Relaxed structures: Ge3N2P2

In Ge3N2P2, every Ge atom was replaced by Si or Sn. Each began in the structure of Ge3N2P2, and the atoms and the lattice relaxed within its symmetry.

Si3N2P2 (P21/m), held on the lattice of Ge3N2P2, relaxed in PBEsol:
{"group": "P2_1/m", "cell": {"a": 8.022, "b": 3.593, "c": 8.982, "beta": 115.33}, "sites": [["N", "2e", 0.3445, 0.25, 0.6794], ["N", "2e", 0.3902, 0.75, 0.4047], ["P", "2e", 0.0157, 0.25, 0.3011], ["P", "2e", 0.2648, 0.25, 0.044], ["Si", "2e", 0.1682, 0.25, 0.7503], ["Si", "2e", 0.3395, 0.25, 0.4786], ["Si", "2e", 0.4124, 0.75, 0.2013]]}
